Relaxed structures: InGa6AlN8

In InGa6AlN8, every Al atom was replaced by Sc or Y. Each began in the structure of InGa6AlN8, and the atoms and the lattice relaxed within its symmetry.

InGa6ScN8 (P-42m), held on the lattice of InGa6AlN8, relaxed in PBE (VASP):
{"group": "P-42m", "cell": {"a": 4.595, "c": 9.172}, "sites": [["Ga", "1b", 0.5, 0.5, 0.5], ["Ga", "1d", 0.5, 0.5, 0], ["Ga", "4m", 0, 0.5, 0.2521], ["In", "1a", 0, 0, 0], ["N", "4n", 0.2584, 0.2584, 0.3717], ["N", "4n", 0.2649, 0.2649, 0.8668], ["Sc", "1c", 0, 0, 0.5]]}
